Relaxed structures: Cd3Zn3S2Te4

Shear strain was applied to Cd3Zn3S2Te4 between [1-100] and [0001]. The strain is the decrease of the right angle between them, in hundredths of a radian. Indices refer to the conventional cell of the ordered crystal (P3m1). Only the atoms relaxed in the strained cells.

Cd3Zn3S2Te4 (P3m1), relaxed in HSE06 (our DFT code):
{"group": "P3m1", "cell": {"a": 4.322, "c": 21.406}, "sites": [["Cd", "1a", 0, 0, 0.1799], ["Cd", "1c", "2/3", "1/3", 0.3336], ["Cd", "1c", "2/3", "1/3", 0.9929], ["S", "1a", 0, 0, 0.2981], ["S", "1c", "2/3", "1/3", 0.7862], ["Te", "1a", 0, 0, 0.6329], ["Te", "1a", 0, 0, 0.9374], ["Te", "1c", "2/3", "1/3", 0.1239], ["Te", "1c", "2/3", "1/3", 0.4663], ["Zn", "1a", 0, 0, 0.5087], ["Zn", "1a", 0, 0, 0.8135], ["Zn", "1c", "2/3", "1/3", 0.6766]]}

Cd3Zn3S2Te4 (P3m1), relaxed in CAM-B3LYP (our DFT code):
{"group": "P3m1", "cell": {"a": 4.327, "c": 21.433}, "sites": [["Cd", "1a", 0, 0, 0.1792], ["Cd", "1c", "2/3", "1/3", 0.3339], ["Cd", "1c", "2/3", "1/3", 0.993], ["S", "1a", 0, 0, 0.2976], ["S", "1c", "2/3", "1/3", 0.7859], ["Te", "1a", 0, 0, 0.6327], ["Te", "1a", 0, 0, 0.9382], ["Te", "1c", "2/3", "1/3", 0.124], ["Te", "1c", "2/3", "1/3", 0.4661], ["Zn", "1a", 0, 0, 0.5085], ["Zn", "1a", 0, 0, 0.8148], ["Zn", "1c", "2/3", "1/3", 0.6761]]}

Cd3Zn3S2Te4 (P3m1), relaxed in LDA (CP2K):
{"group": "P3m1", "cell": {"a": 4.235, "c": 21.094}, "sites": [["Cd", "1a", 0, 0, 0.1807], ["Cd", "1c", "2/3", "1/3", 0.335], ["Cd", "1c", "2/3", "1/3", 0.9926], ["S", "1a", 0, 0, 0.2988], ["S", "1c", "2/3", "1/3", 0.786], ["Te", "1a", 0, 0, 0.6333], ["Te", "1a", 0, 0, 0.9355], ["Te", "1c", "2/3", "1/3", 0.1232], ["Te", "1c", "2/3", "1/3", 0.4674], ["Zn", "1a", 0, 0, 0.5095], ["Zn", "1a", 0, 0, 0.8114], ["Zn", "1c", "2/3", "1/3", 0.6767]]}

Cd3Zn3S2Te4 (P3m1), +1.12% shear strain between [1-100] and [0001], relaxed in HSE06 (our DFT code):
{"group": "Cm", "cell": {"a": 7.486, "b": 4.322, "c": 21.406, "beta": 90.64}, "sites": [["Cd", "2a", 0.3334, 0, 0.3336], ["Cd", "2a", 0.3362, 0, 0.9929], ["Cd", "2a", 0.4995, 0.5, 0.1799], ["S", "2a", 0.3344, 0, 0.7862], ["S", "2a", 0.4991, 0.5, 0.2981], ["Te", "2a", 0.0012, 0, 0.9374], ["Te", "2a", 0.3314, 0, 0.4663], ["Te", "2a", 0.3315, 0, 0.1239], ["Te", "2a", 0.4992, 0.5, 0.6329], ["Zn", "2a", 0.0014, 0, 0.8135], ["Zn", "2a", 0.3335, 0, 0.6766], ["Zn", "2a", 0.4991, 0.5, 0.5087]]}

Cd3Zn3S2Te4 (P3m1), +1.12% shear strain between [1-100] and [0001], relaxed in PBEsol (our DFT code):
{"group": "Cm", "cell": {"a": 7.385, "b": 4.264, "c": 21.206, "beta": 90.64}, "sites": [["Cd", "2a", 0.3342, 0, 0.3343], ["Cd", "2a", 0.3351, 0, 0.9929], ["Cd", "2a", 0.4989, 0.5, 0.1807], ["S", "2a", 0.3349, 0, 0.7861], ["S", "2a", 0.4997, 0.5, 0.2987], ["Te", "2a", 0.0001, 0, 0.9362], ["Te", "2a", 0.3309, 0, 0.1235], ["Te", "2a", 0.3317, 0, 0.4668], ["Te", "2a", 0.4993, 0.5, 0.633], ["Zn", "2a", 0.0021, 0, 0.812], ["Zn", "2a", 0.3337, 0, 0.6766], ["Zn", "2a", 0.4994, 0.5, 0.5092]]}

Cd3Zn3S2Te4 (P3m1), +1.12% shear strain between [1-100] and [0001], relaxed in r2SCAN (our DFT code):
{"group": "Cm", "cell": {"a": 7.457, "b": 4.305, "c": 21.379, "beta": 90.64}, "sites": [["Cd", "2a", 0.3334, 0, 0.3344], ["Cd", "2a", 0.3364, 0, 0.9926], ["Cd", "2a", 0.4992, 0.5, 0.1804], ["S", "2a", 0.3346, 0, 0.7857], ["S", "2a", 0.499, 0.5, 0.2986], ["Te", "2a", 0.0014, 0, 0.9362], ["Te", "2a", 0.3311, 0, 0.1235], ["Te", "2a", 0.3313, 0, 0.467], ["Te", "2a", 0.4993, 0.5, 0.633], ["Zn", "2a", 0.0016, 0, 0.8128], ["Zn", "2a", 0.3337, 0, 0.6765], ["Zn", "2a", 0.499, 0.5, 0.5093]]}

Cd3Zn3S2Te4 (P3m1), +1.12% shear strain between [1-100] and [0001], relaxed in CAM-B3LYP (our DFT code):
{"group": "Cm", "cell": {"a": 7.494, "b": 4.327, "c": 21.434, "beta": 90.64}, "sites": [["Cd", "2a", 0, 0, 0.1792], ["Cd", "2a", 0.3334, 0, 0.3339], ["Cd", "2a", 0.3358, 0, 0.993], ["S", "2a", 0.3342, 0, 0.7859], ["S", "2a", 0.4991, 0.5, 0.2976], ["Te", "2a", 0.001, 0, 0.9382], ["Te", "2a", 0.3315, 0, 0.4661], ["Te", "2a", 0.3321, 0, 0.124], ["Te", "2a", 0.4994, 0.5, 0.6327], ["Zn", "2a", 0.0009, 0, 0.8148], ["Zn", "2a", 0.3336, 0, 0.6761], ["Zn", "2a", 0.499, 0.5, 0.5085]]}

Cd3Zn3S2Te4 (P3m1), +1.12% shear strain between [1-100] and [0001], relaxed in LDA (CP2K):
{"group": "Cm", "cell": {"a": 7.335, "b": 4.235, "c": 21.094, "beta": 90.64}, "sites": [["Cd", "2a", 0.3334, 0, 0.335], ["Cd", "2a", 0.3359, 0, 0.9926], ["Cd", "2a", 0.4989, 0.5, 0.1807], ["S", "2a", 0.3352, 0, 0.786], ["S", "2a", 0.499, 0.5, 0.2988], ["Te", "2a", 0.0009, 0, 0.9355], ["Te", "2a", 0.3308, 0, 0.1232], ["Te", "2a", 0.331, 0, 0.4674], ["Te", "2a", 0.4997, 0.5, 0.6333], ["Zn", "2a", 0.0024, 0, 0.8114], ["Zn", "2a", 0.3342, 0, 0.6767], ["Zn", "2a", 0.4987, 0.5, 0.5095]]}

Cd3Zn3S2Te4 (P3m1), +2.25% shear strain between [1-100] and [0001], relaxed in HSE06 (our DFT code):
{"group": "Cm", "cell": {"a": 7.486, "b": 4.322, "c": 21.407, "beta": 91.29}, "sites": [["Cd", "2a", 0.3336, 0, 0.3336], ["Cd", "2a", 0.3389, 0, 0.9929], ["Cd", "2a", 0.4991, 0.5, 0.1799], ["S", "2a", 0.3355, 0, 0.7862], ["S", "2a", 0.4982, 0.5, 0.2981], ["Te", "2a", 0.0024, 0, 0.9374], ["Te", "2a", 0.3296, 0, 0.4662], ["Te", "2a", 0.3297, 0, 0.1239], ["Te", "2a", 0.4984, 0.5, 0.6329], ["Zn", "2a", 0.0027, 0, 0.8135], ["Zn", "2a", 0.3337, 0, 0.6766], ["Zn", "2a", 0.4983, 0.5, 0.5087]]}

Cd3Zn3S2Te4 (P3m1), +2.25% shear strain between [1-100] and [0001], relaxed in PBEsol (our DFT code):
{"group": "Cm", "cell": {"a": 7.386, "b": 4.264, "c": 21.207, "beta": 91.29}, "sites": [["Cd", "2a", 0.3348, 0, 0.3343], ["Cd", "2a", 0.3372, 0, 0.9929], ["Cd", "2a", 0.4983, 0.5, 0.1807], ["S", "2a", 0.3361, 0, 0.7861], ["S", "2a", 0.4993, 0.5, 0.2987], ["Te", "2a", 0.0005, 0, 0.9362], ["Te", "2a", 0.3288, 0, 0.1235], ["Te", "2a", 0.33, 0, 0.4668], ["Te", "2a", 0.4986, 0.5, 0.633], ["Zn", "2a", 0.0037, 0, 0.8121], ["Zn", "2a", 0.334, 0, 0.6766], ["Zn", "2a", 0.4988, 0.5, 0.5092]]}

Cd3Zn3S2Te4 (P3m1), +2.25% shear strain between [1-100] and [0001], relaxed in r2SCAN (our DFT code):
{"group": "Cm", "cell": {"a": 7.457, "b": 4.305, "c": 21.38, "beta": 91.29}, "sites": [["Cd", "2a", 0.3335, 0, 0.3344], ["Cd", "2a", 0.3394, 0, 0.9927], ["Cd", "2a", 0.4986, 0.5, 0.1803], ["S", "2a", 0.3358, 0, 0.7857], ["S", "2a", 0.498, 0.5, 0.2986], ["Te", "2a", 0.0028, 0, 0.9362], ["Te", "2a", 0.3291, 0, 0.1235], ["Te", "2a", 0.3293, 0, 0.467], ["Te", "2a", 0.4985, 0.5, 0.633], ["Zn", "2a", 0.0031, 0, 0.8128], ["Zn", "2a", 0.3339, 0, 0.6765], ["Zn", "2a", 0.498, 0.5, 0.5093]]}

Cd3Zn3S2Te4 (P3m1), +2.25% shear strain between [1-100] and [0001], relaxed in CAM-B3LYP (our DFT code):
{"group": "Cm", "cell": {"a": 7.495, "b": 4.327, "c": 21.435, "beta": 91.29}, "sites": [["Cd", "2a", 0, 0, 0.1792], ["Cd", "2a", 0.3335, 0, 0.3339], ["Cd", "2a", 0.3383, 0, 0.993], ["S", "2a", 0.3351, 0, 0.7859], ["S", "2a", 0.4983, 0.5, 0.2975], ["Te", "2a", 0.002, 0, 0.9382], ["Te", "2a", 0.3297, 0, 0.4661], ["Te", "2a", 0.3308, 0, 0.1239], ["Te", "2a", 0.4987, 0.5, 0.6327], ["Zn", "2a", 0.0017, 0, 0.8149], ["Zn", "2a", 0.3339, 0, 0.6761], ["Zn", "2a", 0.4982, 0.5, 0.5085]]}

Cd3Zn3S2Te4 (P3m1), +2.25% shear strain between [1-100] and [0001], relaxed in LDA (CP2K):
{"group": "Cm", "cell": {"a": 7.336, "b": 4.235, "c": 21.095, "beta": 91.29}, "sites": [["Cd", "2a", 0.3336, 0, 0.335], ["Cd", "2a", 0.3386, 0, 0.9926], ["Cd", "2a", 0.498, 0.5, 0.1807], ["S", "2a", 0.3364, 0, 0.786], ["S", "2a", 0.498, 0.5, 0.2988], ["Te", "2a", 0.0019, 0, 0.9355], ["Te", "2a", 0.3286, 0, 0.1232], ["Te", "2a", 0.3289, 0, 0.4673], ["Te", "2a", 0.4993, 0.5, 0.6333], ["Zn", "2a", 0.0041, 0, 0.8114], ["Zn", "2a", 0.3349, 0, 0.6767], ["Zn", "2a", 0.4976, 0.5, 0.5095]]}

Cd3Zn3S2Te4 (P3m1), +3.38% shear strain between [1-100] and [0001], relaxed in HSE06 (our DFT code):
{"group": "Cm", "cell": {"a": 7.486, "b": 4.322, "c": 21.409, "beta": 91.94}, "sites": [["Cd", "2a", 0.3339, 0, 0.3336], ["Cd", "2a", 0.3414, 0, 0.993], ["Cd", "2a", 0.4989, 0.5, 0.1799], ["S", "2a", 0.3364, 0, 0.7862], ["S", "2a", 0.4975, 0.5, 0.2981], ["Te", "2a", 0.0033, 0, 0.9374], ["Te", "2a", 0.3279, 0, 0.4662], ["Te", "2a", 0.3281, 0, 0.1238], ["Te", "2a", 0.4975, 0.5, 0.6329], ["Zn", "2a", 0.0038, 0, 0.8135], ["Zn", "2a", 0.3339, 0, 0.6766], ["Zn", "2a", 0.4975, 0.5, 0.5087]]}

Cd3Zn3S2Te4 (P3m1), +3.38% shear strain between [1-100] and [0001], relaxed in PBEsol (our DFT code):
{"group": "Cm", "cell": {"a": 7.386, "b": 4.264, "c": 21.209, "beta": 91.94}, "sites": [["Cd", "2a", 0.3345, 0, 0.3343], ["Cd", "2a", 0.3404, 0, 0.993], ["Cd", "2a", 0.4971, 0.5, 0.1807], ["S", "2a", 0.3378, 0, 0.7861], ["S", "2a", 0.4978, 0.5, 0.2987], ["Te", "2a", 0.0019, 0, 0.9362], ["Te", "2a", 0.3263, 0, 0.1234], ["Te", "2a", 0.3279, 0, 0.4667], ["Te", "2a", 0.498, 0.5, 0.633], ["Zn", "2a", 0.0058, 0, 0.8121], ["Zn", "2a", 0.3347, 0, 0.6766], ["Zn", "2a", 0.4977, 0.5, 0.5092]]}

Cd3Zn3S2Te4 (P3m1), +3.38% shear strain between [1-100] and [0001], relaxed in r2SCAN (our DFT code):
{"group": "Cm", "cell": {"a": 7.458, "b": 4.305, "c": 21.381, "beta": 91.94}, "sites": [["Cd", "2a", 0.3332, 0, 0.3344], ["Cd", "2a", 0.3428, 0, 0.9927], ["Cd", "2a", 0.4977, 0.5, 0.1803], ["S", "2a", 0.3374, 0, 0.7857], ["S", "2a", 0.4966, 0.5, 0.2985], ["Te", "2a", 0.0044, 0, 0.9363], ["Te", "2a", 0.3268, 0, 0.1234], ["Te", "2a", 0.3272, 0, 0.467], ["Te", "2a", 0.4979, 0.5, 0.633], ["Zn", "2a", 0.0049, 0, 0.8129], ["Zn", "2a", 0.3344, 0, 0.6765], ["Zn", "2a", 0.497, 0.5, 0.5093]]}

Cd3Zn3S2Te4 (P3m1), +3.38% shear strain between [1-100] and [0001], relaxed in CAM-B3LYP (our DFT code):
{"group": "Cm", "cell": {"a": 7.495, "b": 4.327, "c": 21.437, "beta": 91.94}, "sites": [["Cd", "2a", 0.0002, 0, 0.1792], ["Cd", "2a", 0.3338, 0, 0.3339], ["Cd", "2a", 0.3406, 0, 0.9931], ["S", "2a", 0.3358, 0, 0.7859], ["S", "2a", 0.4976, 0.5, 0.2975], ["Te", "2a", 0.0027, 0, 0.9383], ["Te", "2a", 0.328, 0, 0.466], ["Te", "2a", 0.3296, 0, 0.1239], ["Te", "2a", 0.498, 0.5, 0.6326], ["Zn", "2a", 0.0022, 0, 0.8149], ["Zn", "2a", 0.3342, 0, 0.6761], ["Zn", "2a", 0.4973, 0.5, 0.5085]]}

Cd3Zn3S2Te4 (P3m1), +3.38% shear strain between [1-100] and [0001], relaxed in LDA (CP2K):
{"group": "Cm", "cell": {"a": 7.336, "b": 4.235, "c": 21.097, "beta": 91.94}, "sites": [["Cd", "2a", 0.3333, 0, 0.335], ["Cd", "2a", 0.3416, 0, 0.9927], ["Cd", "2a", 0.497, 0.5, 0.1807], ["S", "2a", 0.3379, 0, 0.786], ["S", "2a", 0.4967, 0.5, 0.2988], ["Te", "2a", 0.0032, 0, 0.9355], ["Te", "2a", 0.3261, 0, 0.1231], ["Te", "2a", 0.3269, 0, 0.4673], ["Te", "2a", 0.499, 0.5, 0.6333], ["Zn", "2a", 0.0059, 0, 0.8114], ["Zn", "2a", 0.3357, 0, 0.6767], ["Zn", "2a", 0.4967, 0.5, 0.5095]]}
